Relaxed structures: K4ZnP2

In strained K4ZnP2, one Zn atom in 4 was replaced by Ga, Ag or In. All runs used one cell of 28 atoms, in which the atoms and the lattice normal to the strained plane relaxed.

K4ZnP2 (R-3m), under +3% of biaxial strain in the (0001) plane (on the ordered crystal's own axes), relaxed in PBEsol:
{"group": "R-3m", "cell": {"a": 5.745, "c": 25.66}, "sites": [["K", "6c", 0, 0, 0.1125], ["K", "6c", 0, 0, 0.2906], ["P", "6c", 0, 0, 0.4144], ["Zn", "3b", 0, 0, 0.5]]}

Ga substituting for Zn in K4ZnP2 (R-3m), under +3% of biaxial strain in the (0001) plane (on the ordered crystal's own axes), 1 in 4, spin-polarized, relaxed in PBEsol (doubtful: the k-mesh, or the interpolation on it, may be too coarse):
{"group": "R-3m", "cell": {"a": 11.489, "c": 25.671}, "sites": [["Ga", "3b", 0, 0, 0.5], ["K", "6c", 0, 0, 0.1131], ["K", "6c", 0, 0, 0.2906], ["K", "18h", 0.0037, 0.5019, 0.7096], ["K", "18h", 0.0053, 0.5027, 0.8886], ["P", "6c", 0, 0, 0.4148], ["P", "18h", 0.0007, 0.5004, 0.4142], ["Zn", "9d", 0, 0.5, 0.5]]}

Ag substituting for Zn in K4ZnP2 (R-3m), under +3% of biaxial strain in the (0001) plane (on the ordered crystal's own axes), 1 in 4, spin-polarized, relaxed in PBEsol:
{"group": "R-3m", "cell": {"a": 11.489, "c": 25.891}, "sites": [["Ag", "3b", 0, 0, 0.5], ["K", "6c", 0, 0, 0.1123], ["K", "6c", 0, 0, 0.2873], ["K", "18h", 0.0012, 0.5006, 0.2919], ["K", "18h", 0.0033, 0.5016, 0.1132], ["P", "6c", 0, 0, 0.4099], ["P", "18h", 0.0013, 0.5006, 0.5848], ["Zn", "9d", 0, 0.5, 0.5]]}
